Crystal record: La2BiS (R-3m)

The starting structure is a calculated one from the Alexandria database (agm001947907).

Our DFT code relaxed the cell in r2SCAN, with our DFT code's soft PAW datasets, plane waves to 500 eV, Gaussian smearing of 0.1 eV. That geometry also served for the hybrid HSE06 (our DFT code). A copy was also relaxed with PBEsol (our DFT code) and the machine-learned potential PET-OMat-S.

Computing times, on virtual CPUs of a shared AMD EPYC server
Method | k-points | One run
r2SCAN (our DFT code) | 10×10×10 | 49 s on 1 CPU
r2SCAN (VASP) | 10×10×10 | not given
PBEsol (our DFT code) | 10×10×10 | 30 s on 1 CPU
r2SCAN+SOC (our DFT code) | 10×10×10 | 1.7 min on 1 CPU
HSE06 (our DFT code) | 10×10×10 | 28 s on 12 CPUs
PET-OMat-S | n/a | under 1 s on 1 CPU
One run is the wall time to compute the 4-atom cell from scratch, at fixed geometry with those k-points, plus any analysis of its bands, orbitals and charges, which differs between methods.

The formation energy's elemental references include the S8 molecule. The Fermi velocity is from interpolated bands, which at times puts it 10 to 20% too low. HSE06 tends to make a metal's bands too wide and its moments too large, so a GGA is often nearer to measurement. The density of states is a broadened average over interpolated bands, and can be 20% or more from the value at the Fermi level itself.

The crystal is trigonal, R-3m (No. 166, hexagonal axes), with a = 4.442 Å, c = 21.724 Å. Its sites are S 3b (0, 0, 1/2); La 6c (0, 0, 0.2414); Bi 3a (0, 0, 0).

Property | r2SCAN | HSE06 | PBEsol | PET-OMat-S
Formation energy (eV/atom) | −1.817 | n/a | −1.593 | −1.542
Volume per atom (Å³) | 30.94 | n/a | 29.56 | 30.83
Bulk modulus (GPa) | n/a | n/a | 67 | 60
Density of states at E_F (states/eV per atom) | 0.49 | 0.40 | 0.51 | n/a
Shear modulus (GPa) | n/a | n/a | 35 | 31
Debye temperature from elasticity (K) | n/a | n/a | 235 | 224
Highest phonon at Γ (cm⁻¹) | n/a | n/a | 221 | 210
Mean Fermi velocity (10⁵ m/s) | 4.6 | 5.8 | 4.3 | n/a

It has no band gap in r2SCAN, and the states at the Fermi level are mainly La d. It has none in HSE06 either.

At 0 K, PBEsol finds no imaginary vibration at the zone centre.